Relaxed structures: In4AlAsSb4

In In4AlAsSb4, a fraction x of the In atoms was replaced by Ga. Every composition used one cell of 20 atoms with 8 of these sites, and the atoms and the lattice relaxed.

In4AlAsSb4 (Cm), relaxed in r2SCAN (VASP) (doubtful: the k-mesh, or the interpolation on it, may be too coarse):
{"group": "Cm", "cell": {"a": 7.804, "b": 4.544, "c": 18.611, "beta": 97.88}, "sites": [["Al", "2a", 0.4035, 0, 0.2094], ["As", "2a", 0.4472, 0, 0.3426], ["In", "2a", 0.0038, 0, 0.0113], ["In", "2a", 0.1019, 0.5, 0.8025], ["In", "2a", 0.1988, 0, 0.5936], ["In", "2a", 0.2949, 0.5, 0.3844], ["Sb", "2a", 0.0547, 0, 0.165], ["Sb", "2a", 0.1505, 0.5, 0.9556], ["Sb", "2a", 0.2487, 0, 0.747], ["Sb", "2a", 0.346, 0.5, 0.5386]]}

In4AlAsSb4 (Cm), relaxed in PBEsol (GPAW) (doubtful: the k-mesh, or the interpolation on it, may be too coarse):
{"group": "Cm", "cell": {"a": 7.739, "b": 4.513, "c": 18.447, "beta": 97.83}, "sites": [["Al", "2a", 0.0967, 0.5, 0.7912], ["As", "2a", 0.0525, 0.5, 0.6567], ["In", "2a", 0.2047, 0, 0.6153], ["In", "2a", 0.3009, 0.5, 0.4062], ["In", "2a", 0.398, 0, 0.1976], ["In", "2a", 0.4965, 0.5, 0.989], ["Sb", "2a", 0.1538, 0, 0.4611], ["Sb", "2a", 0.2513, 0.5, 0.2529], ["Sb", "2a", 0.3498, 0, 0.0445], ["Sb", "2a", 0.4456, 0.5, 0.8354]]}

In4AlAsSb4 (Cm), relaxed in N12 (VASP) (doubtful: the k-mesh, or the interpolation on it, may be too coarse):
{"group": "Cm", "cell": {"a": 7.761, "b": 4.521, "c": 18.515, "beta": 97.83}, "sites": [["Al", "2a", 0.4045, 0, 0.2096], ["As", "2a", 0.4462, 0, 0.3423], ["In", "2a", 0.0037, 0, 0.0116], ["In", "2a", 0.1019, 0.5, 0.8025], ["In", "2a", 0.199, 0, 0.5934], ["In", "2a", 0.2937, 0.5, 0.384], ["Sb", "2a", 0.0559, 0, 0.1656], ["Sb", "2a", 0.1503, 0.5, 0.9558], ["Sb", "2a", 0.2487, 0, 0.7469], ["Sb", "2a", 0.3462, 0.5, 0.5383]]}

In3GaAlAsSb4 (Pm), relaxed in PBEsol (GPAW) (doubtful: the k-mesh, or the interpolation on it, may be too coarse):
{"group": "Pm", "cell": {"a": 7.669, "b": 4.448, "c": 18.23, "beta": 97.94}, "sites": [["Al", "1a", 0.4078, 0, 0.2081], ["Al", "1b", 0.9016, 0.5, 0.2133], ["As", "1a", 0.4619, 0, 0.3443], ["As", "1b", 0.9366, 0.5, 0.3494], ["Ga", "1a", 0.6011, 0, 0.7989], ["Ga", "1a", 0.7948, 0, 0.3874], ["In", "1a", 0.1971, 0, 0.5945], ["In", "1a", 0.9986, 0, 0.0128], ["In", "1b", 0.0994, 0.5, 0.8029], ["In", "1b", 0.2951, 0.5, 0.3838], ["In", "1b", 0.5058, 0.5, 0.0059], ["In", "1b", 0.6988, 0.5, 0.5943], ["Sb", "1a", 0.0551, 0, 0.1682], ["Sb", "1a", 0.2602, 0, 0.7494], ["Sb", "1a", 0.65, 0, 0.9459], ["Sb", "1a", 0.8443, 0, 0.5352], ["Sb", "1b", 0.1492, 0.5, 0.9568], ["Sb", "1b", 0.346, 0.5, 0.5386], ["Sb", "1b", 0.5567, 0.5, 0.1609], ["Sb", "1b", 0.7399, 0.5, 0.7496]]}

In3GaAlAsSb4 (Pm), relaxed in N12 (VASP) (doubtful: the k-mesh, or the interpolation on it, may be too coarse):
{"group": "Pm", "cell": {"a": 7.667, "b": 4.461, "c": 18.277, "beta": 97.92}, "sites": [["Al", "1a", 0.4083, 0, 0.2095], ["Al", "1b", 0.9013, 0.5, 0.213], ["As", "1a", 0.4621, 0, 0.3439], ["As", "1b", 0.9354, 0.5, 0.3477], ["Ga", "1a", 0.602, 0, 0.7991], ["Ga", "1a", 0.7945, 0, 0.3866], ["In", "1a", 0.198, 0, 0.5943], ["In", "1a", 0.9992, 0, 0.013], ["In", "1b", 0.1005, 0.5, 0.803], ["In", "1b", 0.2948, 0.5, 0.3834], ["In", "1b", 0.506, 0.5, 0.0066], ["In", "1b", 0.6993, 0.5, 0.5939], ["Sb", "1a", 0.0552, 0, 0.1688], ["Sb", "1a", 0.2606, 0, 0.7494], ["Sb", "1a", 0.6488, 0, 0.9462], ["Sb", "1a", 0.8442, 0, 0.5345], ["Sb", "1b", 0.1485, 0.5, 0.957], ["Sb", "1b", 0.3456, 0.5, 0.5382], ["Sb", "1b", 0.5559, 0.5, 0.1621], ["Sb", "1b", 0.7397, 0.5, 0.7497]]}

In3Ga5Al2As2Sb8 (Pm), relaxed in PBEsol (GPAW):
{"group": "Pm", "cell": {"a": 7.553, "b": 4.359, "c": 17.901, "beta": 98.1}, "sites": [["Al", "1a", 0.4002, 0, 0.2129], ["Al", "1b", 0.906, 0.5, 0.2103], ["As", "1a", 0.4495, 0, 0.3521], ["As", "1b", 0.9518, 0.5, 0.3488], ["Ga", "1a", 0.1998, 0, 0.5914], ["Ga", "1a", 0.5988, 0, 0.7996], ["Ga", "1a", 0.7984, 0, 0.3869], ["Ga", "1a", 0.9984, 0, 0.0076], ["Ga", "1b", 0.2944, 0.5, 0.3892], ["In", "1b", 0.1014, 0.5, 0.8012], ["In", "1b", 0.5042, 0.5, 0.0099], ["In", "1b", 0.696, 0.5, 0.5924], ["Sb", "1a", 0.0513, 0, 0.1577], ["Sb", "1a", 0.2594, 0, 0.7415], ["Sb", "1a", 0.6589, 0, 0.949], ["Sb", "1a", 0.8591, 0, 0.5368], ["Sb", "1b", 0.1421, 0.5, 0.9581], ["Sb", "1b", 0.3353, 0.5, 0.5385], ["Sb", "1b", 0.5556, 0.5, 0.1667], ["Sb", "1b", 0.7395, 0.5, 0.7493]]}

In3Ga5Al2As2Sb8 (Pm), relaxed in N12 (VASP):
{"group": "Pm", "cell": {"a": 7.553, "b": 4.356, "c": 17.92, "beta": 98.14}, "sites": [["Al", "1a", 0.4016, 0, 0.2139], ["Al", "1b", 0.907, 0.5, 0.2104], ["As", "1a", 0.4496, 0, 0.3515], ["As", "1b", 0.9521, 0.5, 0.3476], ["Ga", "1a", 0.1986, 0, 0.5905], ["Ga", "1a", 0.5976, 0, 0.7995], ["Ga", "1a", 0.7988, 0, 0.3862], ["Ga", "1a", 0.9981, 0, 0.0083], ["Ga", "1b", 0.2944, 0.5, 0.3885], ["In", "1b", 0.1014, 0.5, 0.8016], ["In", "1b", 0.5043, 0.5, 0.0107], ["In", "1b", 0.6957, 0.5, 0.5925], ["Sb", "1a", 0.0527, 0, 0.1587], ["Sb", "1a", 0.2587, 0, 0.7409], ["Sb", "1a", 0.6589, 0, 0.9492], ["Sb", "1a", 0.8584, 0, 0.5361], ["Sb", "1b", 0.1417, 0.5, 0.9589], ["Sb", "1b", 0.3346, 0.5, 0.5378], ["Sb", "1b", 0.5568, 0.5, 0.1679], ["Sb", "1b", 0.7389, 0.5, 0.7496]]}

InGa7Al2As2Sb8 (Pm), relaxed in PBEsol (GPAW):
{"group": "Pm", "cell": {"a": 7.448, "b": 4.31, "c": 17.671, "beta": 97.96}, "sites": [["Al", "1a", 0.4034, 0, 0.2117], ["Al", "1b", 0.904, 0.5, 0.2086], ["As", "1a", 0.4501, 0, 0.3521], ["As", "1b", 0.9508, 0.5, 0.3493], ["Ga", "1a", 0.0046, 0, 0.0061], ["Ga", "1a", 0.1953, 0, 0.5938], ["Ga", "1a", 0.797, 0, 0.3884], ["Ga", "1b", 0.1003, 0.5, 0.8002], ["Ga", "1b", 0.2963, 0.5, 0.3913], ["Ga", "1b", 0.4985, 0.5, 0.0086], ["Ga", "1b", 0.6989, 0.5, 0.5908], ["In", "1a", 0.5998, 0, 0.8016], ["Sb", "1a", 0.0548, 0, 0.1569], ["Sb", "1a", 0.2371, 0, 0.7449], ["Sb", "1a", 0.6528, 0, 0.9601], ["Sb", "1a", 0.8475, 0, 0.5396], ["Sb", "1b", 0.1502, 0.5, 0.9519], ["Sb", "1b", 0.3469, 0.5, 0.5435], ["Sb", "1b", 0.5516, 0.5, 0.1594], ["Sb", "1b", 0.76, 0.5, 0.7413]]}

InGa7Al2As2Sb8 (Pm), relaxed in N12 (VASP):
{"group": "Pm", "cell": {"a": 7.441, "b": 4.301, "c": 17.665, "beta": 98.01}, "sites": [["Al", "1a", 0.4024, 0, 0.212], ["Al", "1b", 0.9039, 0.5, 0.209], ["As", "1a", 0.4509, 0, 0.3511], ["As", "1b", 0.9518, 0.5, 0.3484], ["Ga", "1a", 0.0034, 0, 0.0064], ["Ga", "1a", 0.1955, 0, 0.5938], ["Ga", "1a", 0.7981, 0, 0.3874], ["Ga", "1b", 0.0998, 0.5, 0.8009], ["Ga", "1b", 0.2975, 0.5, 0.3906], ["Ga", "1b", 0.4989, 0.5, 0.0098], ["Ga", "1b", 0.699, 0.5, 0.5899], ["In", "1a", 0.5993, 0, 0.8015], ["Sb", "1a", 0.0542, 0, 0.1576], ["Sb", "1a", 0.2361, 0, 0.745], ["Sb", "1a", 0.652, 0, 0.9606], ["Sb", "1a", 0.8479, 0, 0.5388], ["Sb", "1b", 0.1504, 0.5, 0.9528], ["Sb", "1b", 0.3469, 0.5, 0.543], ["Sb", "1b", 0.5515, 0.5, 0.1607], ["Sb", "1b", 0.7606, 0.5, 0.7408]]}

Ga4AlAsSb4 (Cm), relaxed in r2SCAN (VASP) (doubtful: the k-mesh, or the interpolation on it, may be too coarse):
{"group": "Cm", "cell": {"a": 7.399, "b": 4.309, "c": 17.6, "beta": 97.88}, "sites": [["Al", "2a", 0.4043, 0, 0.2098], ["As", "2a", 0.4505, 0, 0.3506], ["Ga", "2a", 0.0024, 0, 0.0043], ["Ga", "2a", 0.0998, 0.5, 0.7999], ["Ga", "2a", 0.1984, 0, 0.5955], ["Ga", "2a", 0.2975, 0.5, 0.3909], ["Sb", "2a", 0.0521, 0, 0.1561], ["Sb", "2a", 0.15, 0.5, 0.9517], ["Sb", "2a", 0.2479, 0, 0.7475], ["Sb", "2a", 0.347, 0.5, 0.5436]]}

Ga4AlAsSb4 (Cm), relaxed in PBEsol (GPAW) (doubtful: the k-mesh, or the interpolation on it, may be too coarse):
{"group": "Cm", "cell": {"a": 7.371, "b": 4.302, "c": 17.543, "beta": 97.83}, "sites": [["Al", "2a", 0.0965, 0.5, 0.7906], ["As", "2a", 0.0502, 0.5, 0.6491], ["Ga", "2a", 0.203, 0, 0.6091], ["Ga", "2a", 0.3003, 0.5, 0.4045], ["Ga", "2a", 0.3989, 0, 0.2], ["Ga", "2a", 0.4983, 0.5, 0.9957], ["Sb", "2a", 0.1522, 0, 0.4564], ["Sb", "2a", 0.2511, 0.5, 0.2525], ["Sb", "2a", 0.3507, 0, 0.0482], ["Sb", "2a", 0.4488, 0.5, 0.8439]]}

Ga4AlAsSb4 (Cm), relaxed in N12 (VASP) (doubtful: the k-mesh, or the interpolation on it, may be too coarse):
{"group": "Cm", "cell": {"a": 7.36, "b": 4.291, "c": 17.526, "beta": 97.86}, "sites": [["Al", "2a", 0.4033, 0, 0.2094], ["As", "2a", 0.4511, 0, 0.3498], ["Ga", "2a", 0.001, 0, 0.0051], ["Ga", "2a", 0.1006, 0.5, 0.8006], ["Ga", "2a", 0.1997, 0, 0.5952], ["Ga", "2a", 0.2984, 0.5, 0.3901], ["Sb", "2a", 0.0512, 0, 0.1569], ["Sb", "2a", 0.1487, 0.5, 0.9524], ["Sb", "2a", 0.2482, 0, 0.7476], ["Sb", "2a", 0.3479, 0.5, 0.543]]}
